Relaxed structures: La5Pd2Al

In La5Pd2Al, one Al atom in 4 was replaced by Ge, In or Sn. All runs used one cell of 32 atoms, in which the atoms and the lattice relaxed.

Ge substituting for Al in La5Pd2Al (Fmmm), 1 in 4, relaxed in r2SCAN:
{"group": "C222", "cell": {"a": 11.584, "b": 13.739, "c": 11.589}, "sites": [["Al", "2b", 0, 0.5, 0], ["Al", "2c", 0, 0.5, 0.5], ["Al", "2d", 0, 0, 0.5], ["Ge", "2a", 0, 0, 0], ["La", "4g", 0, 0.2511, 0], ["La", "4h", 0, 0.2518, 0.5], ["La", "8l", 0.0873, 0.1053, 0.2476], ["La", "8l", 0.089, 0.3937, 0.2496], ["La", "8l", 0.2472, 0.1053, 0.9132], ["La", "8l", 0.2493, 0.1063, 0.589], ["Pd", "4k", 0.25, 0.25, 0.1197], ["Pd", "4k", 0.25, 0.25, 0.3793], ["Pd", "8l", 0.1205, 0.2497, 0.7518]]}

Ge substituting for Al in La5Pd2Al (Fmmm), 1 in 4, relaxed in PBEsol:
{"group": "C222", "cell": {"a": 11.381, "b": 13.462, "c": 11.384}, "sites": [["Al", "2b", 0, 0.5, 0], ["Al", "2c", 0, 0.5, 0.5], ["Al", "2d", 0, 0, 0.5], ["Ge", "2a", 0, 0, 0], ["La", "4g", 0, 0.2461, 0], ["La", "4h", 0, 0.2525, 0.5], ["La", "8l", 0.0866, 0.1039, 0.2478], ["La", "8l", 0.0873, 0.3946, 0.2492], ["La", "8l", 0.2481, 0.1041, 0.9142], ["La", "8l", 0.2494, 0.1053, 0.5877], ["Pd", "4k", 0.25, 0.25, 0.1218], ["Pd", "4k", 0.25, 0.25, 0.3771], ["Pd", "8l", 0.1225, 0.2498, 0.7515]]}

Ge substituting for Al in La5Pd2Al (Fmmm), 1 in 4, relaxed in HSE06:
{"group": "C222", "cell": {"a": 11.59, "b": 13.831, "c": 11.599}, "sites": [["Al", "2b", 0, 0.5, 0], ["Al", "2c", 0, 0.5, 0.5], ["Al", "2d", 0, 0, 0.5], ["Ge", "2a", 0, 0, 0], ["La", "4g", 0, 0.252, 0], ["La", "4h", 0, 0.2514, 0.5], ["La", "8l", 0.088, 0.1056, 0.2473], ["La", "8l", 0.0896, 0.3937, 0.2496], ["La", "8l", 0.2469, 0.1054, 0.9124], ["La", "8l", 0.2493, 0.1064, 0.5894], ["Pd", "4k", 0.25, 0.25, 0.1201], ["Pd", "4k", 0.25, 0.25, 0.3782], ["Pd", "8l", 0.121, 0.2499, 0.7517]]}

Ge substituting for Al in La5Pd2Al (Fmmm), 1 in 4, relaxed in HSE12s:
{"group": "C222", "cell": {"a": 11.593, "b": 13.944, "c": 11.6}, "sites": [["Al", "2b", 0, 0.5, 0], ["Al", "2c", 0, 0.5, 0.5], ["Al", "2d", 0, 0, 0.5], ["Ge", "2a", 0, 0, 0], ["La", "4g", 0, 0.2593, 0], ["La", "4h", 0, 0.2512, 0.5], ["La", "8l", 0.0868, 0.106, 0.246], ["La", "8l", 0.0904, 0.394, 0.2501], ["La", "8l", 0.2448, 0.1055, 0.9128], ["La", "8l", 0.2489, 0.1063, 0.5895], ["Pd", "4k", 0.25, 0.25, 0.1209], ["Pd", "4k", 0.25, 0.25, 0.3783], ["Pd", "8l", 0.1213, 0.2508, 0.7515]]}

In substituting for Al in La5Pd2Al (Fmmm), 1 in 4, relaxed in r2SCAN:
{"group": "C222", "cell": {"a": 11.632, "b": 13.839, "c": 11.627}, "sites": [["Al", "2b", 0, 0.5, 0], ["Al", "2c", 0, 0.5, 0.5], ["Al", "2d", 0, 0, 0.5], ["In", "2a", 0, 0, 0], ["La", "4g", 0, 0.2543, 0], ["La", "4h", 0, 0.2509, 0.5], ["La", "8l", 0.0887, 0.3944, 0.2505], ["La", "8l", 0.0894, 0.1081, 0.2521], ["La", "8l", 0.2487, 0.3923, 0.9099], ["La", "8l", 0.2498, 0.1062, 0.5873], ["Pd", "4k", 0.25, 0.25, 0.1193], ["Pd", "4k", 0.25, 0.25, 0.3797], ["Pd", "8l", 0.12, 0.2502, 0.749]]}

In substituting for Al in La5Pd2Al (Fmmm), 1 in 4, relaxed in PBEsol:
{"group": "C222", "cell": {"a": 11.425, "b": 13.544, "c": 11.43}, "sites": [["Al", "2b", 0, 0.5, 0], ["Al", "2c", 0, 0.5, 0.5], ["Al", "2d", 0, 0, 0.5], ["In", "2a", 0, 0, 0], ["La", "4g", 0, 0.2539, 0], ["La", "4h", 0, 0.2507, 0.5], ["La", "8l", 0.0876, 0.3955, 0.2504], ["La", "8l", 0.0882, 0.1068, 0.2522], ["La", "8l", 0.2484, 0.3934, 0.9108], ["La", "8l", 0.2499, 0.105, 0.5864], ["Pd", "4k", 0.25, 0.25, 0.1216], ["Pd", "4k", 0.25, 0.25, 0.3775], ["Pd", "8l", 0.1222, 0.25, 0.7489]]}

In substituting for Al in La5Pd2Al (Fmmm), 1 in 4, relaxed in HSE06:
{"group": "C222", "cell": {"a": 11.65, "b": 13.918, "c": 11.639}, "sites": [["Al", "2b", 0, 0.5, 0], ["Al", "2c", 0, 0.5, 0.5], ["Al", "2d", 0, 0, 0.5], ["In", "2a", 0, 0, 0], ["La", "4g", 0, 0.2534, 0], ["La", "4h", 0, 0.2511, 0.5], ["La", "8l", 0.0893, 0.394, 0.2504], ["La", "8l", 0.0901, 0.1079, 0.2521], ["La", "8l", 0.2486, 0.3923, 0.9095], ["La", "8l", 0.2498, 0.1063, 0.5879], ["Pd", "4k", 0.25, 0.25, 0.1202], ["Pd", "4k", 0.25, 0.25, 0.3789], ["Pd", "8l", 0.1206, 0.2502, 0.749]]}

In substituting for Al in La5Pd2Al (Fmmm), 1 in 4, relaxed in HSE12s:
{"group": "C222", "cell": {"a": 11.663, "b": 13.977, "c": 11.671}, "sites": [["Al", "2b", 0, 0.5, 0], ["Al", "2c", 0, 0.5, 0.5], ["Al", "2d", 0, 0, 0.5], ["In", "2a", 0, 0, 0], ["La", "4g", 0, 0.2538, 0], ["La", "4h", 0, 0.2516, 0.5], ["La", "8l", 0.0892, 0.3941, 0.2504], ["La", "8l", 0.0897, 0.108, 0.2521], ["La", "8l", 0.2487, 0.3922, 0.9093], ["La", "8l", 0.2496, 0.1063, 0.5879], ["Pd", "4k", 0.25, 0.25, 0.1206], ["Pd", "4k", 0.25, 0.25, 0.3784], ["Pd", "8l", 0.121, 0.2503, 0.7488]]}

Sn substituting for Al in La5Pd2Al (Fmmm), 1 in 4, relaxed in r2SCAN:
{"group": "C222", "cell": {"a": 11.628, "b": 13.84, "c": 11.631}, "sites": [["Al", "2b", 0, 0.5, 0], ["Al", "2c", 0, 0.5, 0.5], ["Al", "2d", 0, 0, 0.5], ["La", "4g", 0, 0.2567, 0], ["La", "4h", 0, 0.2521, 0.5], ["La", "8l", 0.089, 0.3943, 0.2505], ["La", "8l", 0.0892, 0.1082, 0.2514], ["La", "8l", 0.2494, 0.1063, 0.5878], ["La", "8l", 0.2494, 0.3924, 0.9099], ["Pd", "4k", 0.25, 0.25, 0.1187], ["Pd", "4k", 0.25, 0.25, 0.3794], ["Pd", "8l", 0.1199, 0.25, 0.7496], ["Sn", "2a", 0, 0, 0]]}

Sn substituting for Al in La5Pd2Al (Fmmm), 1 in 4, relaxed in PBEsol:
{"group": "C222", "cell": {"a": 11.42, "b": 13.566, "c": 11.425}, "sites": [["Al", "2b", 0, 0.5, 0], ["Al", "2c", 0, 0.5, 0.5], ["Al", "2d", 0, 0, 0.5], ["La", "4g", 0, 0.2546, 0], ["La", "4h", 0, 0.2523, 0.5], ["La", "8l", 0.0878, 0.3953, 0.2502], ["La", "8l", 0.088, 0.107, 0.2516], ["La", "8l", 0.249, 0.3934, 0.9108], ["La", "8l", 0.2496, 0.1052, 0.5864], ["Pd", "4k", 0.25, 0.25, 0.121], ["Pd", "4k", 0.25, 0.25, 0.3771], ["Pd", "8l", 0.1221, 0.2499, 0.7491], ["Sn", "2a", 0, 0, 0]]}

Sn substituting for Al in La5Pd2Al (Fmmm), 1 in 4, relaxed in HSE06:
{"group": "C222", "cell": {"a": 11.64, "b": 13.909, "c": 11.644}, "sites": [["Al", "2b", 0, 0.5, 0], ["Al", "2c", 0, 0.5, 0.5], ["Al", "2d", 0, 0, 0.5], ["La", "4g", 0, 0.2559, 0], ["La", "4h", 0, 0.2521, 0.5], ["La", "8l", 0.0895, 0.394, 0.2504], ["La", "8l", 0.09, 0.1079, 0.2511], ["La", "8l", 0.2495, 0.1064, 0.5884], ["La", "8l", 0.2497, 0.3926, 0.9094], ["Pd", "4k", 0.25, 0.25, 0.1195], ["Pd", "4k", 0.25, 0.25, 0.3781], ["Pd", "8l", 0.1207, 0.25, 0.7496], ["Sn", "2a", 0, 0, 0]]}

Sn substituting for Al in La5Pd2Al (Fmmm), 1 in 4, relaxed in HSE12s:
{"group": "C222", "cell": {"a": 11.653, "b": 13.974, "c": 11.667}, "sites": [["Al", "2b", 0, 0.5, 0], ["Al", "2c", 0, 0.5, 0.5], ["Al", "2d", 0, 0, 0.5], ["La", "4g", 0, 0.2568, 0], ["La", "4h", 0, 0.253, 0.5], ["La", "8l", 0.0894, 0.108, 0.2511], ["La", "8l", 0.0896, 0.394, 0.2503], ["La", "8l", 0.2491, 0.1063, 0.5883], ["La", "8l", 0.25, 0.1074, 0.9093], ["Pd", "4k", 0.25, 0.25, 0.1198], ["Pd", "4k", 0.25, 0.25, 0.3777], ["Pd", "8l", 0.121, 0.2503, 0.7494], ["Sn", "2a", 0, 0, 0]]}
